Tetragonal HgP4 from first principles

HgP4 was derived from ZnP4 (P41212) by replacing Zn by Hg.

How was it computed?
The geometry is from r2SCAN (VASP, 450 eV cutoff) under symmetry constraints. Single-point runs followed with the hybrid HSE06@PBE (GPAW). Values from PBEsol (GPAW) follow a separate relaxation.

Computing times, on virtual CPUs of a shared server
Method | k-points | One run
r2SCAN (VASP) | 5×5×2 | not given
r2SCAN (GPAW) | 5×5×2 | 16 min on 8 CPUs
PBEsol (GPAW) | 5×5×2 | 3.6 min on 6 CPUs
HSE06@PBE (GPAW) | 3×3×1 | 3.1 min on 4 CPUs
One run is the wall time to compute the 20-atom cell from scratch, at fixed geometry with those k-points, plus any analysis of its bands, orbitals and charges, which differs between methods.

A machine-learned potential finds that this structure, once disturbed, distorts and gains at least 22 meV per atom. The HSE06@PBE k-mesh misses a band edge, which was reached by a step of 0.24 eV along the r2SCAN bands. Spin-orbit coupling is left out of the properties listed below, though the crystal holds Hg. The formation energy's elemental references include orthorhombic P.

Where are the atoms?
data_HgP4
_symmetry_space_group_name_H-M 'P41212'
_symmetry_Int_Tables_number 92
_cell_length_a 5.249
_cell_length_b 5.249
_cell_length_c 15.235
_cell_angle_alpha 90
_cell_angle_beta 90
_cell_angle_gamma 90
loop_
_atom_site_label
_atom_site_fract_x
_atom_site_fract_y
_atom_site_fract_z
P1 0.6785 0.1065 0.1975
P2 0.0788 0.0101 0.3723
Hg1 0.1998 0.1998 0

What does the calculation predict?
Property | Method and value
Band gap (eV) | r2SCAN gives 0.64, HSE06@PBE gives 0.94, PBEsol gives 0.50
Formation energy (eV/atom) | r2SCAN gives 0.055, PBEsol gives 0.042
Volume per atom (Å³) | r2SCAN gives 20.99, PBEsol gives 20.51
Harmonic-mean electron mass (m_e) | r2SCAN gives 0.248

In r2SCAN the gap is indirect; the valence edge is mainly P p; the conduction edge is mainly Hg s and P s.

What is known of its stability?
At 0 K, the machine-learned potential PET-OMat-S finds it unstable, with imaginary vibration at the zone centre (down to 42i cm⁻¹). In r2SCAN it is unstable against its elements.